Relaxed structures: LaCu4Ga

In LaCu4Ga, one Cu atom in 16 was replaced by Ni, Zn or Au. All runs used one cell of 24 atoms, in which the atoms and the lattice relaxed.

LaCu4Ga (F-43m), relaxed in r2SCAN (our DFT code):
{"group": "F-43m", "cell": {"a": 7.233}, "sites": [["Cu", "16e", 0.1233, 0.1233, 0.3767], ["Ga", "4d", 0.25, 0.25, 0.75], ["La", "4a", 0, 0, 0]]}

LaCu4Ga (F-43m), relaxed in PBEsol (our DFT code):
{"group": "F-43m", "cell": {"a": 7.174}, "sites": [["Cu", "16e", 0.1234, 0.1234, 0.3766], ["Ga", "4d", 0.25, 0.25, 0.75], ["La", "4a", 0, 0, 0]]}

LaCu4Ga (F-43m), relaxed in optPBE-vdW (VASP):
{"group": "F-43m", "cell": {"a": 7.351}, "sites": [["Cu", "16e", 0.1235, 0.1235, 0.3765], ["Ga", "4d", 0.25, 0.25, 0.75], ["La", "4a", 0, 0, 0]]}

LaCu4Ga (F-43m), relaxed in r2SCAN+rVV10 (our DFT code):
{"group": "F-43m", "cell": {"a": 7.199}, "sites": [["Cu", "16e", 0.1233, 0.1233, 0.3767], ["Ga", "4d", 0.25, 0.25, 0.75], ["La", "4a", 0, 0, 0]]}

LaCu4Ga (F-43m), relaxed in HSE06 (our DFT code):
{"group": "F-43m", "cell": {"a": 7.297}, "sites": [["Cu", "16e", 0.1234, 0.1234, 0.3766], ["Ga", "4d", 0.25, 0.25, 0.75], ["La", "4a", 0, 0, 0]]}

LaCu4Ga (F-43m), relaxed in r2SCAN0+SOC (our DFT code):
{"group": "F-43m", "cell": {"a": 7.248}, "sites": [["Cu", "16e", 0.1232, 0.1232, 0.3768], ["Ga", "4d", 0.25, 0.25, 0.75], ["La", "4a", 0, 0, 0]]}

Ni substituting for Cu in LaCu4Ga (F-43m), 1 in 16, relaxed in r2SCAN (our DFT code):
{"group": "R3m", "cell": {"a": 10.197, "c": 12.528}, "sites": [["Cu", "9b", 0.0846, 0.1693, 0.7909], ["Cu", "9b", 0.1642, 0.0821, 0.4599], ["Cu", "9b", 0.1671, 0.3342, 0.9564], ["Cu", "18c", 0.0856, 0.4172, 0.7925], ["Ga", "3a", 0, 0, 0.249], ["Ga", "9b", 0.0051, 0.5025, 0.2506], ["La", "3a", 0, 0, 0.9972], ["La", "9b", 0.168, 0.3361, 0.3342], ["Ni", "3a", 0, 0, 0.623]]}

Ni substituting for Cu in LaCu4Ga (F-43m), 1 in 16, relaxed in PBEsol (our DFT code):
{"group": "R3m", "cell": {"a": 10.117, "c": 12.417}, "sites": [["Cu", "9b", 0.0844, 0.1688, 0.7913], ["Cu", "9b", 0.1644, 0.0822, 0.4594], ["Cu", "9b", 0.167, 0.3341, 0.9567], ["Cu", "18c", 0.0853, 0.417, 0.7924], ["Ga", "3a", 0, 0, 0.2498], ["Ga", "9b", 0.0046, 0.5023, 0.2503], ["La", "3a", 0, 0, 0.9979], ["La", "9b", 0.1681, 0.3363, 0.3339], ["Ni", "3a", 0, 0, 0.6233]]}

Ni substituting for Cu in LaCu4Ga (F-43m), 1 in 16, relaxed in optPBE-vdW (VASP):
{"group": "R3m", "cell": {"a": 10.359, "c": 12.742}, "sites": [["Cu", "9b", 0.0843, 0.1686, 0.7912], ["Cu", "9b", 0.1644, 0.0822, 0.4598], ["Cu", "9b", 0.1671, 0.3342, 0.9567], ["Cu", "18c", 0.0852, 0.4171, 0.7923], ["Ga", "3a", 0, 0, 0.2494], ["Ga", "9b", 0.0046, 0.5023, 0.2502], ["La", "3a", 0, 0, 0.9977], ["La", "9b", 0.1682, 0.3365, 0.3339], ["Ni", "3a", 0, 0, 0.6235]]}

Ni substituting for Cu in LaCu4Ga (F-43m), 1 in 16, relaxed in r2SCAN+rVV10 (our DFT code):
{"group": "R3m", "cell": {"a": 10.151, "c": 12.459}, "sites": [["Cu", "9b", 0.0846, 0.1692, 0.7909], ["Cu", "9b", 0.1643, 0.0822, 0.4598], ["Cu", "9b", 0.167, 0.334, 0.9565], ["Cu", "18c", 0.0856, 0.4171, 0.7925], ["Ga", "3a", 0, 0, 0.2491], ["Ga", "9b", 0.0049, 0.5025, 0.2506], ["La", "3a", 0, 0, 0.9973], ["La", "9b", 0.1679, 0.3359, 0.3341], ["Ni", "3a", 0, 0, 0.6231]]}

Zn substituting for Cu in LaCu4Ga (F-43m), 1 in 16, relaxed in r2SCAN (our DFT code):
{"group": "R3m", "cell": {"a": 10.257, "c": 12.566}, "sites": [["Cu", "9b", 0.0015, 0.5007, 0.6231], ["Cu", "9b", 0.0849, 0.1697, 0.7912], ["Cu", "9b", 0.1661, 0.083, 0.4592], ["Cu", "18c", 0.0842, 0.4154, 0.7924], ["Ga", "3a", 0, 0, 0.247], ["Ga", "9b", 0.1674, 0.3348, 0.5845], ["La", "3a", 0, 0, 0.9998], ["La", "9b", 0.0053, 0.5027, 0.0007], ["Zn", "3a", 0, 0, 0.6224]]}

Zn substituting for Cu in LaCu4Ga (F-43m), 1 in 16, relaxed in PBEsol (our DFT code):
{"group": "R3m", "cell": {"a": 10.174, "c": 12.468}, "sites": [["Cu", "9b", 0.0014, 0.5007, 0.6233], ["Cu", "9b", 0.0847, 0.1693, 0.7914], ["Cu", "9b", 0.1661, 0.0831, 0.4588], ["Cu", "18c", 0.084, 0.4153, 0.7924], ["Ga", "3a", 0, 0, 0.2474], ["Ga", "9b", 0.1677, 0.3353, 0.5843], ["La", "3a", 0, 0, 0.0002], ["La", "9b", 0.0049, 0.5024, 0.0006], ["Zn", "3a", 0, 0, 0.6225]]}

Zn substituting for Cu in LaCu4Ga (F-43m), 1 in 16, relaxed in optPBE-vdW (VASP):
{"group": "R3m", "cell": {"a": 10.418, "c": 12.804}, "sites": [["Cu", "9b", 0.0012, 0.5006, 0.6234], ["Cu", "9b", 0.0846, 0.1692, 0.7917], ["Cu", "9b", 0.1666, 0.0833, 0.459], ["Cu", "18c", 0.0839, 0.4155, 0.7925], ["Ga", "3a", 0, 0, 0.247], ["Ga", "9b", 0.1677, 0.3354, 0.5839], ["La", "3a", 0, 0, 0.0001], ["La", "9b", 0.0049, 0.5024, 0.0006], ["Zn", "3a", 0, 0, 0.6223]]}

Zn substituting for Cu in LaCu4Ga (F-43m), 1 in 16, relaxed in r2SCAN+rVV10 (our DFT code):
{"group": "R3m", "cell": {"a": 10.207, "c": 12.509}, "sites": [["Cu", "9b", 0.0015, 0.5007, 0.6231], ["Cu", "9b", 0.0848, 0.1697, 0.7912], ["Cu", "9b", 0.166, 0.083, 0.4592], ["Cu", "18c", 0.0841, 0.4153, 0.7925], ["Ga", "3a", 0, 0, 0.247], ["Ga", "9b", 0.1673, 0.3346, 0.5844], ["La", "3a", 0, 0, 0.9999], ["La", "9b", 0.0052, 0.5026, 0.0007], ["Zn", "3a", 0, 0, 0.6224]]}

Au substituting for Cu in LaCu4Ga (F-43m), 1 in 16, relaxed in r2SCAN (our DFT code):
{"group": "R3m", "cell": {"a": 10.286, "c": 12.662}, "sites": [["Au", "3a", 0, 0, 0.6233], ["Cu", "9b", 0.084, 0.168, 0.802], ["Cu", "9b", 0.1664, 0.0832, 0.452], ["Cu", "9b", 0.1676, 0.3353, 0.9569], ["Cu", "18c", 0.0824, 0.4123, 0.7912], ["Ga", "3a", 0, 0, 0.2573], ["Ga", "9b", 0.1734, 0.3467, 0.579], ["La", "3a", 0, 0, 0.0102], ["La", "9b", 0.1674, 0.3348, 0.3307]]}

Au substituting for Cu in LaCu4Ga (F-43m), 1 in 16, relaxed in PBEsol (our DFT code):
{"group": "R3m", "cell": {"a": 10.2, "c": 12.555}, "sites": [["Au", "3a", 0, 0, 0.6234], ["Cu", "9b", 0.0843, 0.1686, 0.8007], ["Cu", "9b", 0.1667, 0.0834, 0.4526], ["Cu", "9b", 0.1675, 0.3351, 0.957], ["Cu", "18c", 0.0832, 0.4137, 0.7914], ["Ga", "3a", 0, 0, 0.2551], ["Ga", "9b", 0.1723, 0.3446, 0.5801], ["La", "3a", 0, 0, 0.008], ["La", "9b", 0.167, 0.3339, 0.3314]]}

Au substituting for Cu in LaCu4Ga (F-43m), 1 in 16, relaxed in optPBE-vdW (VASP):
{"group": "R3m", "cell": {"a": 10.447, "c": 12.876}, "sites": [["Au", "3a", 0, 0, 0.6233], ["Cu", "9b", 0.0841, 0.1682, 0.8016], ["Cu", "9b", 0.1668, 0.0834, 0.452], ["Cu", "9b", 0.1676, 0.3352, 0.9573], ["Cu", "18c", 0.0827, 0.4131, 0.7914], ["Ga", "3a", 0, 0, 0.2558], ["Ga", "9b", 0.1727, 0.3453, 0.5793], ["La", "3a", 0, 0, 0.0091], ["La", "9b", 0.1675, 0.335, 0.331]]}

Au substituting for Cu in LaCu4Ga (F-43m), 1 in 16, relaxed in r2SCAN+rVV10 (our DFT code):
{"group": "R3m", "cell": {"a": 10.237, "c": 12.598}, "sites": [["Au", "3a", 0, 0, 0.6234], ["Cu", "9b", 0.0842, 0.1683, 0.8015], ["Cu", "9b", 0.1665, 0.0832, 0.4523], ["Cu", "9b", 0.1676, 0.3352, 0.9569], ["Cu", "18c", 0.0828, 0.4128, 0.7913], ["Ga", "3a", 0, 0, 0.2562], ["Ga", "9b", 0.1729, 0.3457, 0.5795], ["La", "3a", 0, 0, 0.0092], ["La", "9b", 0.1671, 0.3343, 0.331]]}

Au substituting for Cu in LaCu4Ga (F-43m), 1 in 16, relaxed in HSE06 (our DFT code):
{"group": "R3m", "cell": {"a": 10.371, "c": 12.75}, "sites": [["Au", "3a", 0, 0, 0.6235], ["Cu", "9b", 0.0848, 0.1696, 0.7986], ["Cu", "9b", 0.1667, 0.0834, 0.4534], ["Cu", "9b", 0.167, 0.334, 0.9569], ["Cu", "18c", 0.0839, 0.4146, 0.7918], ["Ga", "3a", 0, 0, 0.2521], ["Ga", "9b", 0.171, 0.342, 0.5817], ["La", "3a", 0, 0, 0.0058], ["La", "9b", 0.1669, 0.3338, 0.332]]}

Au substituting for Cu in LaCu4Ga (F-43m), 1 in 16, relaxed in r2SCAN0+SOC (our DFT code):
{"group": "R3m", "cell": {"a": 10.305, "c": 12.654}, "sites": [["Au", "3a", 0, 0, 0.6234], ["Cu", "9b", 0.0851, 0.1702, 0.798], ["Cu", "9b", 0.1668, 0.0834, 0.4539], ["Cu", "9b", 0.1669, 0.3339, 0.9567], ["Cu", "18c", 0.0844, 0.415, 0.7918], ["Ga", "3a", 0, 0, 0.2513], ["Ga", "9b", 0.1706, 0.3412, 0.5823], ["La", "3a", 0, 0, 0.0048], ["La", "9b", 0.0003, 0.5002, 0.999]]}
